HfLi2AgAuHg (Pc)

HfLi2AgAuHg was derived from HfAu4Zn (C2/m) by replacing Zn by Hg, then replacing 50% of the Au by Li in an ordered pattern, then making a 2 + 2 superlattice of Au and Ag (010) planes (on the ordered crystal's own axes).

How was it computed?
Structure relaxed by r2SCAN in our DFT code. Relaxed separately: the hybrid HSE06 (our DFT code).

Computing times, on virtual CPUs of a shared AMD EPYC server
Method | k-points | One run
r2SCAN (our DFT code) | 5×5×4 | 4.1 min on 2 CPUs
r2SCAN (VASP) | 5×5×4 | not given
HISS (our DFT code) | 5×5×4 | 2.1 min on 16 CPUs
HSE06 (our DFT code) | 5×5×4 | 2.2 min on 16 CPUs
One run is the wall time to compute the 24-atom cell from scratch, at fixed geometry with those k-points, plus any analysis of its bands, orbitals and charges, which differs between methods.

A machine-learned potential finds that this structure, once disturbed, distorts and gains at least 104 meV per atom. HSE06 tends to make a metal's bands too wide and its moments too large, so a GGA is often nearer to measurement. The density of states is a broadened average over interpolated bands, and can be 20% or more from the value at the Fermi level itself.

Where are the atoms?
data_HfLi2AgAuHg
_symmetry_space_group_name_H-M 'Pc'
_symmetry_Int_Tables_number 7
_cell_length_a 7.13
_cell_length_b 6.476
_cell_length_c 9.831
_cell_angle_alpha 90
_cell_angle_beta 108.5
_cell_angle_gamma 90
loop_
_atom_site_label
_atom_site_fract_x
_atom_site_fract_y
_atom_site_fract_z
Hg1 0.5293 0.3782 0.4805
Hg2 0.5337 0.1255 0.9945
Hf1 0.9685 0.6249 0.02
Hf2 0.9717 0.1255 0.0159
Li1 0.2023 0.6294 0.3401
Li2 0.2039 0.1221 0.3401
Ag1 0.8609 0.3735 0.2182
Au1 0.8834 0.1232 0.7204
Li3 0.617 0.6432 0.2915
Li4 0.6161 0.1086 0.2954
Ag2 0.3179 0.378 0.148
Au2 0.2953 0.1268 0.6354

What does the calculation predict?
Formation energy (eV/atom): r2SCAN gives −0.181, HSE06 gives −0.169
Volume per atom (Å³): r2SCAN gives 17.94, HSE06 gives 18.05
Density of states within 0.4 eV of E_F (states/eV per atom): r2SCAN gives 0.39, HSE06 gives 0.31

It has no band gap in r2SCAN. It has none in HISS or HSE06 either.

What is known of its stability?
At 0 K, the machine-learned potential PET-MAD-S 1.6 finds no imaginary vibration in a supercell of 48 atoms.